Relaxed structures: LiNbO2

In LiNbO2, one Nb atom in 8 was replaced by Al, Ni or Ga. All runs used one cell of 32 atoms, in which the atoms and the lattice relaxed.

Al substituting for Nb in LiNbO2 (P63/mmc), 1 in 8, relaxed in r2SCAN (our DFT code):
{"group": "P-6m2", "cell": {"a": 5.791, "c": 10.364}, "sites": [["Al", "1a", 0, 0, 0], ["Li", "2h", "1/3", "2/3", 0.2508], ["Li", "6n", 0.3282, 0.1641, 0.247], ["Nb", "1f", "2/3", "1/3", 0.5], ["Nb", "3j", 0.5007, 0.0014, 0], ["Nb", "3k", 0.1667, 0.3334, 0.5], ["O", "2g", 0, 0, 0.3726], ["O", "2i", "2/3", "1/3", 0.1292], ["O", "6n", 0.001, 0.5005, 0.372], ["O", "6n", 0.1581, 0.3163, 0.1203]]}

Al substituting for Nb in LiNbO2 (P63/mmc), 1 in 8, relaxed in PBEsol (our DFT code):
{"group": "P-6m2", "cell": {"a": 5.772, "c": 10.326}, "sites": [["Al", "1a", 0, 0, 0], ["Li", "2h", "1/3", "2/3", 0.2501], ["Li", "6n", 0.3287, 0.1644, 0.2474], ["Nb", "1f", "2/3", "1/3", 0.5], ["Nb", "3j", 0.5006, 0.0012, 0], ["Nb", "3k", 0.1667, 0.3334, 0.5], ["O", "2g", 0, 0, 0.3728], ["O", "2i", "2/3", "1/3", 0.1285], ["O", "6n", 0.0007, 0.5004, 0.3723], ["O", "6n", 0.1592, 0.3183, 0.1207]]}

Al substituting for Nb in LiNbO2 (P63/mmc), 1 in 8, relaxed in BEEF-vdW (VASP):
{"group": "P-6m2", "cell": {"a": 5.833, "c": 10.44}, "sites": [["Al", "1a", 0, 0, 0], ["Li", "2h", "1/3", "2/3", 0.2517], ["Li", "6n", 0.3272, 0.1636, 0.2468], ["Nb", "1f", "2/3", "1/3", 0.5], ["Nb", "3j", 0.5007, 0.0015, 0], ["Nb", "3k", 0.1667, 0.3334, 0.5], ["O", "2g", 0, 0, 0.3722], ["O", "2i", "2/3", "1/3", 0.1294], ["O", "6n", 0.0011, 0.5005, 0.3716], ["O", "6n", 0.1584, 0.3169, 0.1209]]}

Ni substituting for Nb in LiNbO2 (P63/mmc), 1 in 8, spin-polarized, relaxed in r2SCAN (our DFT code):
{"group": "Amm2", "cell": {"a": 10.38, "b": 5.816, "c": 10.062}, "sites": [["Li", "4c", 0.2487, 0, 0.9998], ["Li", "4c", 0.2507, 0, 0.5009], ["Li", "8f", 0.2531, 0.243, 0.7486], ["Nb", "2a", 0, 0, 0.333], ["Nb", "2a", 0, 0, 0.8332], ["Nb", "2b", 0.5, 0, 0.1656], ["Nb", "4d", 0, 0.2498, 0.0832], ["Nb", "4e", 0.5, 0.239, 0.9171], ["Ni", "2b", 0.5, 0, 0.6314], ["O", "4c", 0.1273, 0, 0.1665], ["O", "4c", 0.1279, 0, 0.6665], ["O", "4c", 0.3737, 0, 0.8411], ["O", "4c", 0.3752, 0, 0.3342], ["O", "8f", 0.1273, 0.2499, 0.4165], ["O", "8f", 0.3752, 0.243, 0.0817]]}

Ni substituting for Nb in LiNbO2 (P63/mmc), 1 in 8, spin-polarized, relaxed in PBEsol (our DFT code) (doubtful):
{"group": "Amm2", "cell": {"a": 10.334, "b": 5.774, "c": 10.045}, "sites": [["Li", "4c", 0.2481, 0, 0.0006], ["Li", "4c", 0.2513, 0, 0.4991], ["Li", "8f", 0.2535, 0.2426, 0.2508], ["Nb", "2a", 0, 0, 0.1664], ["Nb", "2a", 0, 0, 0.6666], ["Nb", "2b", 0.5, 0, 0.8377], ["Nb", "4d", 0, 0.2499, 0.9164], ["Nb", "4e", 0.5, 0.2401, 0.085], ["Ni", "2b", 0.5, 0, 0.3675], ["O", "4c", 0.1272, 0, 0.8331], ["O", "4c", 0.1277, 0, 0.3331], ["O", "4c", 0.3724, 0, 0.1586], ["O", "4c", 0.3755, 0, 0.6665], ["O", "8f", 0.1271, 0.2498, 0.583], ["O", "8f", 0.3758, 0.244, 0.9183]]}

Ni substituting for Nb in LiNbO2 (P63/mmc), 1 in 8, spin-polarized, relaxed in BEEF-vdW (VASP):
{"group": "Amm2", "cell": {"a": 10.454, "b": 5.855, "c": 10.145}, "sites": [["Li", "4c", 0.2494, 0, 0.0012], ["Li", "4c", 0.2517, 0, 0.5018], ["Li", "8f", 0.2464, 0.2429, 0.7526], ["Nb", "2a", 0, 0, 0.336], ["Nb", "2b", 0.5, 0, 0.1676], ["Nb", "2b", 0.5, 0, 0.6674], ["Nb", "4d", 0, 0.2387, 0.5838], ["Nb", "4e", 0.5, 0.2499, 0.4173], ["Ni", "2a", 0, 0, 0.8689], ["O", "4c", 0.125, 0, 0.1671], ["O", "4c", 0.1272, 0, 0.6582], ["O", "4c", 0.3716, 0, 0.8341], ["O", "4c", 0.3724, 0, 0.3341], ["O", "8f", 0.1254, 0.242, 0.4192], ["O", "8f", 0.3724, 0.2497, 0.0841]]}

Ga substituting for Nb in LiNbO2 (P63/mmc), 1 in 8, relaxed in r2SCAN (our DFT code):
{"group": "P-6m2", "cell": {"a": 5.804, "c": 10.392}, "sites": [["Ga", "1a", 0, 0, 0], ["Li", "2h", "1/3", "2/3", 0.2511], ["Li", "6n", 0.3298, 0.1649, 0.248], ["Nb", "1f", "2/3", "1/3", 0.5], ["Nb", "3j", 0.5003, 0.0005, 0], ["Nb", "3k", 0.1667, 0.3334, 0.5], ["O", "2g", 0, 0, 0.3729], ["O", "2i", "2/3", "1/3", 0.1284], ["O", "6n", 0.0006, 0.5003, 0.3726], ["O", "6n", 0.1633, 0.3266, 0.1237]]}

Ga substituting for Nb in LiNbO2 (P63/mmc), 1 in 8, relaxed in PBEsol (our DFT code):
{"group": "P-6m2", "cell": {"a": 5.785, "c": 10.354}, "sites": [["Ga", "1a", 0, 0, 0], ["Li", "2h", "1/3", "2/3", 0.251], ["Li", "6n", 0.3302, 0.1651, 0.2483], ["Nb", "1f", "2/3", "1/3", 0.5], ["Nb", "3j", 0.5001, 0.0002, 0], ["Nb", "3k", 0.1667, 0.3334, 0.5], ["O", "2g", 0, 0, 0.3731], ["O", "2i", "2/3", "1/3", 0.1277], ["O", "6n", 0.0004, 0.5002, 0.3729], ["O", "6n", 0.1646, 0.3291, 0.1241]]}

Ga substituting for Nb in LiNbO2 (P63/mmc), 1 in 8, relaxed in BEEF-vdW (VASP):
{"group": "P-6m2", "cell": {"a": 5.848, "c": 10.476}, "sites": [["Ga", "1a", 0, 0, 0], ["Li", "2h", "1/3", "2/3", 0.2516], ["Li", "6n", 0.3282, 0.1641, 0.248], ["Nb", "1f", "2/3", "1/3", 0.5], ["Nb", "3j", 0.5001, 0.0001, 0], ["Nb", "3k", 0.1667, 0.3334, 0.5], ["O", "2g", 0, 0, 0.3725], ["O", "2i", "2/3", "1/3", 0.1283], ["O", "6n", 0.0006, 0.5003, 0.3724], ["O", "6n", 0.1648, 0.3296, 0.1249]]}

Ga substituting for Nb in LiNbO2 (P63/mmc), 1 in 8, relaxed in LDA (Quantum ESPRESSO):
{"group": "P-6m2", "cell": {"a": 5.739, "c": 10.186}, "sites": [["Ga", "1a", 0, 0, 0], ["Li", "2h", "1/3", "2/3", 0.2508], ["Li", "6n", 0.3299, 0.165, 0.2483], ["Nb", "1f", "2/3", "1/3", 0.5], ["Nb", "3j", 0.5002, 0.0004, 0], ["Nb", "3k", 0.1667, 0.3334, 0.5], ["O", "2g", 0, 0, 0.3719], ["O", "2i", "2/3", "1/3", 0.129], ["O", "6n", 0.0004, 0.5002, 0.3716], ["O", "6n", 0.1643, 0.3287, 0.1253]]}
